Relaxed structures: TiRuTe

In TiRuTe, one Te atom in 8 was replaced by As, Se or Sb. All runs used one cell of 24 atoms, in which the atoms and the lattice relaxed.

As substituting for Te in TiRuTe (F-43m), 1 in 8, spin-polarized, relaxed in r2SCAN (VASP):
{"group": "F-43m", "cell": {"a": 12.159}, "sites": [["As", "4a", 0, 0, 0], ["Ru", "16e", 0.1232, 0.1232, 0.1232], ["Ru", "16e", 0.1256, 0.1256, 0.6256], ["Te", "4b", 0, 0, 0.5], ["Te", "24g", 0.0003, 0.25, 0.25], ["Ti", "4c", 0.25, 0.25, 0.25], ["Ti", "4d", 0.25, 0.25, 0.75], ["Ti", "24f", 0, 0, 0.245]]}

As substituting for Te in TiRuTe (F-43m), 1 in 8, spin-polarized, relaxed in PBEsol (VASP):
{"group": "F-43m", "cell": {"a": 12.075}, "sites": [["As", "4a", 0, 0, 0], ["Ru", "16e", 0.1231, 0.1231, 0.1231], ["Ru", "16e", 0.1256, 0.1256, 0.6256], ["Te", "4b", 0, 0, 0.5], ["Te", "24g", 0.0004, 0.25, 0.25], ["Ti", "4c", 0.25, 0.25, 0.25], ["Ti", "4d", 0.25, 0.25, 0.75], ["Ti", "24f", 0, 0, 0.2453]]}

Se substituting for Te in TiRuTe (F-43m), 1 in 8, relaxed in r2SCAN (VASP):
{"group": "F-43m", "cell": {"a": 12.159}, "sites": [["Ru", "16e", 0.1232, 0.1232, 0.1232], ["Ru", "16e", 0.1252, 0.1252, 0.6252], ["Se", "4a", 0, 0, 0], ["Te", "4b", 0, 0, 0.5], ["Te", "24g", 0.0001, 0.25, 0.75], ["Ti", "4c", 0.25, 0.25, 0.25], ["Ti", "4d", 0.25, 0.25, 0.75], ["Ti", "24f", 0, 0, 0.2474]]}

Se substituting for Te in TiRuTe (F-43m), 1 in 8, relaxed in PBEsol (VASP):
{"group": "F-43m", "cell": {"a": 12.073}, "sites": [["Ru", "16e", 0.1229, 0.1229, 0.1229], ["Ru", "16e", 0.1252, 0.1252, 0.6252], ["Se", "4a", 0, 0, 0], ["Te", "4b", 0, 0, 0.5], ["Te", "24g", 0.0001, 0.25, 0.25], ["Ti", "4c", 0.25, 0.25, 0.25], ["Ti", "4d", 0.25, 0.25, 0.75], ["Ti", "24f", 0, 0, 0.2474]]}

Sb substituting for Te in TiRuTe (F-43m), 1 in 8, spin-polarized, relaxed in r2SCAN (VASP):
{"group": "F-43m", "cell": {"a": 12.218}, "sites": [["Ru", "16e", 0.1252, 0.1252, 0.6252], ["Ru", "16e", 0.1257, 0.1257, 0.1257], ["Sb", "4a", 0, 0, 0], ["Te", "4b", 0, 0, 0.5], ["Te", "24g", 0, 0.25, 0.25], ["Ti", "4c", 0.25, 0.25, 0.25], ["Ti", "4d", 0.25, 0.25, 0.75], ["Ti", "24f", 0, 0, 0.2489]]}

Sb substituting for Te in TiRuTe (F-43m), 1 in 8, spin-polarized, relaxed in PBEsol (VASP):
{"group": "F-43m", "cell": {"a": 12.131}, "sites": [["Ru", "16e", 0.1252, 0.1252, 0.6252], ["Ru", "16e", 0.1258, 0.1258, 0.1258], ["Sb", "4a", 0, 0, 0], ["Te", "4b", 0, 0, 0.5], ["Te", "24g", 0, 0.25, 0.25], ["Ti", "4c", 0.25, 0.25, 0.25], ["Ti", "4d", 0.25, 0.25, 0.75], ["Ti", "24f", 0, 0, 0.2489]]}
